Relaxed structures: Mg2YAg

One point defect at a time was put into Mg2YAg: Y-on-Mg antisite; O interstitial. The perfect cell has 32 atoms. Its lattice was held, and the atoms relaxed.

Mg2YAg (Cmcm), relaxed in r2SCAN:
{"group": "Cmcm", "cell": {"a": 4.446, "b": 10.406, "c": 8.062}, "sites": [["Ag", "4c", 0, 0.2307, 0.75], ["Mg", "8f", 0, 0.3548, 0.0547], ["Y", "4c", 0, 0.0586, 0.25]]}

Mg2YAg (Cmcm), relaxed in PBEsol:
{"group": "Cmcm", "cell": {"a": 4.396, "b": 10.305, "c": 8.023}, "sites": [["Ag", "4c", 0, 0.2305, 0.75], ["Mg", "8f", 0, 0.3559, 0.0548], ["Y", "4c", 0, 0.0597, 0.25]]}

Mg2YAg (Cmcm), relaxed in r2SCAN+rVV10:
{"group": "Cmcm", "cell": {"a": 4.439, "b": 10.36, "c": 8.03}, "sites": [["Ag", "4c", 0, 0.2306, 0.75], ["Mg", "8f", 0, 0.355, 0.0548], ["Y", "4c", 0, 0.0587, 0.25]]}

A neutral Y-on-Mg antisite in Mg2YAg (Cmcm), 32-atom cell, relaxed in r2SCAN:
32
Lattice="-8.8916 0 0 4.4458 0 8.0621 -4.4458 10.4056 0" pbc="T T T"
Mg -8.868 3.697 0.434
Mg -4.469 3.697 0.434
Y -11.115 8.895 0.434
Mg -6.669 8.904 0.43
Y -4.39 0.641 2.042
Y -0.055 0.641 2.042
Ag -6.669 2.777 1.998
Ag -2.223 2.829 2.001
Y -6.669 5.793 2.014
Y -2.223 5.793 2.063
Ag -8.841 7.994 2.074
Ag -4.497 7.994 2.074
Mg -4.458 3.689 3.578
Mg 0.012 3.689 3.578
Mg -6.669 8.914 3.609
Mg -2.223 8.887 3.634
Mg -6.669 1.52 4.456
Mg -2.223 1.528 4.478
Mg -8.884 6.684 4.495
Mg -4.454 6.684 4.495
Ag -4.451 2.418 6.027
Ag 0.005 2.418 6.027
Y -2.223 4.588 6.017
Ag -6.669 7.566 5.97
Ag -2.223 7.582 6.039
Y -8.932 9.827 6.006
Y -4.405 9.827 6.006
Y -6.669 4.575 6.095
Mg 2.223 1.529 7.616
Mg -2.223 1.564 7.595
Mg -4.402 6.673 7.616
Mg -0.044 6.673 7.616

A neutral Y-on-Mg antisite in Mg2YAg (Cmcm), 32-atom cell, relaxed in PBEsol:
32
Lattice="-8.7913 0 0 4.3956 0 8.0235 -4.3956 10.3051 0" pbc="T T T"
Mg -8.77 3.672 0.43
Mg -4.417 3.672 0.43
Y -10.989 8.821 0.445
Mg -6.593 8.826 0.429
Y -4.343 0.643 2.03
Y -0.053 0.643 2.03
Ag -6.593 2.748 1.988
Ag -2.198 2.805 1.992
Y -6.593 5.747 1.996
Y -2.198 5.753 2.051
Ag -8.74 7.917 2.061
Ag -4.447 7.917 2.061
Mg -4.41 3.665 3.557
Mg 0.014 3.665 3.557
Mg -6.593 8.835 3.591
Mg -2.198 8.814 3.615
Mg -6.593 1.491 4.437
Mg -2.198 1.501 4.454
Mg -8.782 6.61 4.471
Mg -4.405 6.61 4.471
Ag -4.401 2.392 5.996
Ag 0.005 2.392 5.996
Y -2.198 4.537 5.986
Ag -6.593 7.496 5.956
Ag -2.198 7.507 6.011
Y -8.824 9.718 5.988
Y -4.363 9.718 5.988
Y -6.593 4.52 6.061
Mg -2.198 1.538 7.557
Mg 2.198 1.501 7.578
Mg -4.36 6.605 7.581
Mg -0.035 6.605 7.581

A neutral Y-on-Mg antisite in Mg2YAg (Cmcm), 32-atom cell, relaxed in r2SCAN+rVV10:
32
Lattice="-8.8784 0 0 4.4392 0 8.0299 -4.4392 10.3598 0" pbc="T T T"
Mg -8.856 3.681 0.433
Mg -4.462 3.681 0.433
Y -11.098 8.861 0.431
Mg -6.659 8.866 0.429
Y -4.386 0.638 2.035
Y -0.054 0.638 2.035
Ag -6.659 2.765 1.99
Ag -2.22 2.817 1.993
Y -6.659 5.769 2.007
Y -2.22 5.77 2.054
Ag -8.829 7.959 2.066
Ag -4.489 7.959 2.066
Mg -4.452 3.675 3.563
Mg 0.012 3.675 3.563
Mg -2.22 8.849 3.62
Mg -6.659 8.876 3.593
Mg -6.659 1.511 4.439
Mg -2.22 1.52 4.461
Mg -8.871 6.653 4.478
Mg -4.447 6.653 4.478
Ag -6.659 7.53 5.946
Ag -4.445 2.406 6.003
Ag 0.006 2.406 6.003
Y -2.22 4.567 5.992
Ag -2.22 7.547 6.016
Y -8.917 9.782 5.98
Y -4.401 9.782 5.98
Y -6.659 4.552 6.071
Mg 2.22 1.518 7.585
Mg -2.22 1.56 7.563
Mg -4.397 6.644 7.586
Mg -0.042 6.644 7.586

A neutral O interstitial in Mg2YAg (Cmcm), 32-atom cell, relaxed in r2SCAN:
{"group": "C2", "cell": {"a": 16.124, "b": 8.892, "c": 13.163, "beta": 127.77}, "sites": [["Ag", "4c", 0.0107, 0.7522, 0.2715], ["Ag", "4c", 0.0117, 0.2513, 0.2613], ["Ag", "4c", 0.2393, 0.4997, 0.2293], ["Ag", "4c", 0.2425, 0.9949, 0.2308], ["Mg", "4c", 0.0453, 0.5055, 0.6487], ["Mg", "4c", 0.0475, 0.9988, 0.6497], ["Mg", "4c", 0.1016, 0.749, 0.1468], ["Mg", "4c", 0.1022, 0.2479, 0.1414], ["Mg", "4c", 0.1508, 0.9961, 0.3529], ["Mg", "4c", 0.1528, 0.4999, 0.356], ["Mg", "4c", 0.2046, 0.2491, 0.8581], ["Mg", "4c", 0.2054, 0.7506, 0.8552], ["O", "2b", 0, 0.1355, 0.5], ["Y", "4c", 0.0935, 0.503, 0.9385], ["Y", "4c", 0.095, 0.9984, 0.9417], ["Y", "4c", 0.1413, 0.2421, 0.5509], ["Y", "4c", 0.1584, 0.7411, 0.561]]}

A neutral O interstitial in Mg2YAg (Cmcm), 32-atom cell, relaxed in PBEsol:
{"group": "C2", "cell": {"a": 16.047, "b": 8.791, "c": 13.06, "beta": 127.9}, "sites": [["Ag", "4c", 0.0108, 0.7516, 0.2713], ["Ag", "4c", 0.0116, 0.2509, 0.2611], ["Ag", "4c", 0.2393, 0.4996, 0.2291], ["Ag", "4c", 0.2427, 0.995, 0.231], ["Mg", "4c", 0.0445, 0.5049, 0.6473], ["Mg", "4c", 0.0471, 0.998, 0.6496], ["Mg", "4c", 0.101, 0.749, 0.1455], ["Mg", "4c", 0.1018, 0.2477, 0.1406], ["Mg", "4c", 0.1513, 0.9967, 0.3541], ["Mg", "4c", 0.1529, 0.4997, 0.3569], ["Mg", "4c", 0.2046, 0.2488, 0.8584], ["Mg", "4c", 0.206, 0.7501, 0.8565], ["O", "2b", 0, 0.1409, 0.5], ["Y", "4c", 0.0932, 0.5029, 0.9378], ["Y", "4c", 0.0946, 0.9977, 0.941], ["Y", "4c", 0.1426, 0.2425, 0.5523], ["Y", "4c", 0.1585, 0.742, 0.5619]]}

A neutral O interstitial in Mg2YAg (Cmcm), 32-atom cell, relaxed in r2SCAN+rVV10:
{"group": "C2", "cell": {"a": 16.06, "b": 8.878, "c": 13.107, "beta": 127.78}, "sites": [["Ag", "4c", 0.0108, 0.7521, 0.2716], ["Ag", "4c", 0.0118, 0.2512, 0.2615], ["Ag", "4c", 0.2393, 0.4997, 0.2291], ["Ag", "4c", 0.2425, 0.9949, 0.2307], ["Mg", "4c", 0.045, 0.5052, 0.6483], ["Mg", "4c", 0.0474, 0.9987, 0.6496], ["Mg", "4c", 0.1016, 0.749, 0.1467], ["Mg", "4c", 0.1022, 0.2479, 0.1413], ["Mg", "4c", 0.1508, 0.9962, 0.353], ["Mg", "4c", 0.1528, 0.4999, 0.3562], ["Mg", "4c", 0.2046, 0.2491, 0.8581], ["Mg", "4c", 0.2054, 0.7505, 0.8553], ["O", "2b", 0, 0.1361, 0.5], ["Y", "4c", 0.0935, 0.5029, 0.9384], ["Y", "4c", 0.0949, 0.9984, 0.9416], ["Y", "4c", 0.1419, 0.2423, 0.5513], ["Y", "4c", 0.1583, 0.7415, 0.5611]]}
